Orthorhombic La3Mn3Sn4 from first principles

The starting structure is that of La3Cu3Bi4 (I-43d), with Cu replaced by Mn, and Bi replaced by Sn.

VASP relaxed the atoms and the lattice in PBE, with PBE PAW potentials (Mn_pv, Sn_d, La), a 520 eV cutoff, Gaussian smearing of 0.1 eV and 4×4×4 k-points along the computed cell's own vectors. The spins are collinear and spin–orbit coupling is left out, so no moment has an orbital part. An atom's moment is the part within a sphere round it, so the atoms' moments needn't add up to the cell's. In a test, such moments on V to Ni lay typically 0.2 to 0.4 μB from measured ordered moments. In a test, a search of spin orders like the one below ended with antiparallel spins for three in four known antiferromagnets, and with parallel ones for seven in eight ferromagnets.

Computing times, on virtual CPUs of a shared Intel Xeon server
Method | k-points | Work | Runs | Total CPU time
PBE (VASP) | 4×4×4 | 1 cell of 20 atoms, relaxed | 8 | 19 h
A total includes any relaxation, mostly from another method's geometry, and further runs for band edges, spin states, other properties or references, whose cells and meshes can differ.

The relaxed crystal lies within 0.1 Å of the higher symmetry I-43d. In a test of crystals so near a higher symmetry, about one in twenty had stopped over 1 meV per atom short of its minimum. The PBE formation energy is against the pure elements, each relaxed by the same method, and has no fitted corrections. In a test on known compounds, such values lay typically 0.05 eV per atom from measured enthalpies, and over 0.18 in one case of ten. It doesn't show whether the crystal is stable against other compounds.

The crystal is orthorhombic (Fdd2). Its 20-atom cell in fractional coordinates:
a, b, c = 8.78, 8.778, 8.778 Å; α, β, γ = 109.47°, 109.46°, 109.46°
Mn 0.3753 0.2501 0.6246
Mn 0.1247 0.7493 0.8747
Mn 0.25 0.625 0.375
Mn 0.75 0.875 0.125
Mn 0.6247 0.3747 0.2493
Mn 0.8753 0.1246 0.7501
Sn 0.6419 0.4996 0.9983
Sn 0.5012 0.0011 0.645
Sn 0.9988 0.6438 0.4998
Sn 0.8581 0.8564 0.8577
Sn 0.4988 0.9998 0.1438
Sn 0.1419 0.4983 0.9996
Sn 0.0012 0.145 0.5011
Sn 0.3581 0.3577 0.3564
La 0.8745 0.2511 0.125
La 0.6255 0.7505 0.3767
La 0.25 0.1231 0.8731
La 0.75 0.3731 0.6231
La 0.1255 0.8767 0.2505
La 0.3745 0.625 0.7511

Spin moments in μB, in the same order of atoms:
PBE: 3.44 3.44 3.49 −3.49 −3.44 −3.44 0.03 −0.02 −0.02 0.03 0.02 −0.03 0.02 −0.03 −0.02 −0.02 0.00 0.00 0.02 0.02

Net spin moment of the 20-atom cell: PBE gives 0.00 μB
Formation energy: PBE gives −0.267 eV/atom
Volume: PBE gives 26.04 Å³ per atom

In PBE the state given has antiparallel spins that cancel, and no gap or one of under 0.1 eV. Its spins started with sizes of 4 μB on Mn. The crystal was first relaxed from a start with parallel spins, and two other patterns of signs were then tried at that geometry. The lower lay 75 meV per atom of Mn below the first state, so it was relaxed in its turn and is the one given. The first had parallel spins, with a net moment of 23.41 μB for this cell. An order that wasn't tried may lie lower. The relaxation kept the symmetry of the atoms and their starting spins. Any distortions of under 0.02 Å were then averaged out. The crystal started in the space group I-43d and ended in Fdd2. That change may belong to this one state at 0 K, and need not be seen in a sample.